Relaxed structures: CaAl2

In CaAl2, every Ca atom was replaced by Y or La. Each began in the structure of CaAl2, and the atoms and the lattice relaxed within its symmetry.

CaAl2 (Fd-3m), relaxed in LDA (GPAW):
{"group": "Fd-3m", "origin": 2, "cell": {"a": 7.865}, "sites": [["Al", "16d", 0, 0, 0.5], ["Ca", "8a", 0.125, 0.125, 0.125]]}

CaAl2 (Fd-3m), relaxed in LAK (VASP):
{"group": "Fd-3m", "origin": 2, "cell": {"a": 7.972}, "sites": [["Al", "16d", 0, 0, 0.5], ["Ca", "8a", 0.125, 0.125, 0.125]]}

CaAl2 (Fd-3m), relaxed in optB88-vdW (CP2K):
{"group": "Fd-3m", "origin": 2, "cell": {"a": 8.012}, "sites": [["Al", "16d", 0, 0, 0.5], ["Ca", "8a", 0.125, 0.125, 0.125]]}

YAl2 (Fd-3m), relaxed in LDA (GPAW):
{"group": "Fd-3m", "origin": 2, "cell": {"a": 7.734}, "sites": [["Al", "16d", 0, 0, 0.5], ["Y", "8a", 0.125, 0.125, 0.125]]}

YAl2 (Fd-3m), relaxed in LAK (VASP):
{"group": "Fd-3m", "origin": 2, "cell": {"a": 7.886}, "sites": [["Al", "16d", 0, 0, 0.5], ["Y", "8a", 0.125, 0.125, 0.125]]}

YAl2 (Fd-3m), relaxed in optB88-vdW (CP2K):
{"group": "Fd-3m", "origin": 2, "cell": {"a": 7.864}, "sites": [["Al", "16d", 0, 0, 0.5], ["Y", "8a", 0.125, 0.125, 0.125]]}

LaAl2 (Fd-3m), relaxed in LDA (GPAW):
{"group": "Fd-3m", "origin": 2, "cell": {"a": 7.998}, "sites": [["Al", "16d", 0, 0, 0.5], ["La", "8a", 0.125, 0.125, 0.125]]}

LaAl2 (Fd-3m), relaxed in LAK (VASP):
{"group": "Fd-3m", "origin": 2, "cell": {"a": 8.199}, "sites": [["Al", "16d", 0, 0, 0.5], ["La", "8a", 0.125, 0.125, 0.125]]}

LaAl2 (Fd-3m), relaxed in optB88-vdW (CP2K):
{"group": "Fd-3m", "origin": 2, "cell": {"a": 8.199}, "sites": [["Al", "16d", 0, 0, 0.5], ["La", "8a", 0.125, 0.125, 0.125]]}

LaAl2 (Fd-3m), held on the lattice of CaAl2, relaxed in PBEsol (VASP):
{"group": "Fd-3m", "origin": 2, "cell": {"a": 7.949}, "sites": [["Al", "16d", 0, 0, 0.5], ["La", "8a", 0.125, 0.125, 0.125]]}

LaAl2 (Fd-3m), held on the lattice of CaAl2, relaxed in LDA (GPAW):
{"group": "Fd-3m", "origin": 2, "cell": {"a": 7.865}, "sites": [["Al", "16d", 0, 0, 0.5], ["La", "8a", 0.125, 0.125, 0.125]]}

LaAl2 (Fd-3m), held on the lattice of CaAl2, relaxed in LAK (VASP):
{"group": "Fd-3m", "origin": 2, "cell": {"a": 7.972}, "sites": [["Al", "16d", 0, 0, 0.5], ["La", "8a", 0.125, 0.125, 0.125]]}

LaAl2 (Fd-3m), held on the lattice of CaAl2, relaxed in optB88-vdW (CP2K):
{"group": "Fd-3m", "origin": 2, "cell": {"a": 8.012}, "sites": [["Al", "16d", 0, 0, 0.5], ["La", "8a", 0.125, 0.125, 0.125]]}
